Relaxed structures: Fe3Pt4Ni5

A uniaxial stress strained Fe3Pt4Ni5 along [001]. Positive strain is tensile. The atoms and the rest of the lattice relaxed, so that the only stress is the imposed one.

Fe3Pt4Ni5 (Pmmm), -1.2% uniaxial strain along [001], spin-polarized, relaxed in PBEsol (VASP):
{"group": "Pmmm", "cell": {"a": 3.646, "b": 3.711, "c": 10.916}, "sites": [["Fe", "1a", 0, 0, 0], ["Fe", "2q", 0, 0, 0.3381], ["Ni", "1d", 0.5, 0, 0.5], ["Ni", "2r", 0, 0.5, 0.1756], ["Ni", "2t", 0.5, 0.5, 0.3376], ["Pt", "1f", 0.5, 0.5, 0], ["Pt", "1g", 0, 0.5, 0.5], ["Pt", "2s", 0.5, 0, 0.1768]]}

Fe3Pt4Ni5 (Pmmm), +1.2% uniaxial strain along [001], spin-polarized, relaxed in PBEsol (VASP):
{"group": "Pmmm", "cell": {"a": 3.613, "b": 3.68, "c": 11.181}, "sites": [["Fe", "1a", 0, 0, 0], ["Fe", "2q", 0, 0, 0.3379], ["Ni", "1d", 0.5, 0, 0.5], ["Ni", "2r", 0, 0.5, 0.1755], ["Ni", "2t", 0.5, 0.5, 0.3374], ["Pt", "1f", 0.5, 0.5, 0], ["Pt", "1g", 0, 0.5, 0.5], ["Pt", "2s", 0.5, 0, 0.1765]]}

Fe3Pt4Ni5 (Pmmm), +2.4% uniaxial strain along [001], spin-polarized, relaxed in PBEsol (VASP):
{"group": "Pmmm", "cell": {"a": 3.597, "b": 3.666, "c": 11.313}, "sites": [["Fe", "1a", 0, 0, 0], ["Fe", "2q", 0, 0, 0.3378], ["Ni", "1d", 0.5, 0, 0.5], ["Ni", "2r", 0, 0.5, 0.1755], ["Ni", "2t", 0.5, 0.5, 0.3373], ["Pt", "1f", 0.5, 0.5, 0], ["Pt", "1g", 0, 0.5, 0.5], ["Pt", "2s", 0.5, 0, 0.1763]]}

Fe3Pt4Ni5 (Pmmm), +2.4% uniaxial strain along [001], other dimensions held, spin-polarized, relaxed in PBEsol (VASP):
{"group": "Pmmm", "cell": {"a": 3.629, "b": 3.695, "c": 11.313}, "sites": [["Fe", "1a", 0, 0, 0], ["Fe", "2q", 0, 0, 0.3377], ["Ni", "1d", 0.5, 0, 0.5], ["Ni", "2r", 0, 0.5, 0.1753], ["Ni", "2t", 0.5, 0.5, 0.3373], ["Pt", "1f", 0.5, 0.5, 0], ["Pt", "1g", 0, 0.5, 0.5], ["Pt", "2s", 0.5, 0, 0.1763]]}
